Computed properties of CoVSi2 (Pmmm)

CoVSi2 was derived from TiVSi2 (Pmm2; itself made from TiSi by substitution) by replacing Ti by Nb, then replacing Nb by Co.

Method
PBE: plane-wave DFT (our DFT code), gave the structure
PET-OMat-S: machine-learned potential, relaxed for itself
r2SCAN: meta-GGA DFT (our DFT code), relaxed for itself

Computing times, on virtual CPUs of a shared Intel Xeon (Granite Rapids) server
Method | k-points | One run
PBE (our DFT code) | 11×10×8 | 29 s on 1 CPU
r2SCAN (our DFT code) | 11×10×8 | 68 s on 1 CPU
PET-OMat-S | n/a | under 1 s on 1 CPU
One run is the wall time to compute the 4-atom cell from scratch, at fixed geometry with those k-points, plus any analysis of its bands, orbitals and charges, which differs between methods.

The cell's proportions changed by 34% as it relaxed. A machine-learned potential finds that this structure, once disturbed, distorts and gains at least 71 meV per atom. The density of states is a broadened average over interpolated bands, and can be 20% or more from the value at the Fermi level itself. PBE: This metal's phonons change too much with the k-mesh or smearing to give. The properties listed below are for a state with no moment on Co.

Structure
{"space_group": "Pmmm (No. 47)", "abc_angstrom": [3.276, 3.741, 3.855], "angles": [90, 90, 90], "sites": [["Si", "1f", 0.5, 0.5, 0], ["Si", "1d", 0.5, 0, 0.5], ["Co", "1a", 0, 0, 0], ["V", "1g", 0, 0.5, 0.5]]}

Properties
Formation energy (eV/atom): PBE gives −0.333, PET-OMat-S gives −0.341, r2SCAN gives −0.269
Volume per atom (Å³): PBE gives 11.81, PET-OMat-S gives 11.83, r2SCAN gives 11.48
Bulk modulus (GPa): PBE gives 188, PET-OMat-S gives 181, r2SCAN gives 211
Density of states at E_F (states/eV per atom): PBE gives 0.89, r2SCAN gives 0.74

It has no band gap in PBE, and the states at the Fermi level are mainly V d and Co d.

Stability
At 0 K, PBE finds no imaginary vibration at the zone centre, though local-orbital optB88-vdW in the program SIESTA finds it unstable, with imaginary vibration at the zone centre (down to 44i cm⁻¹).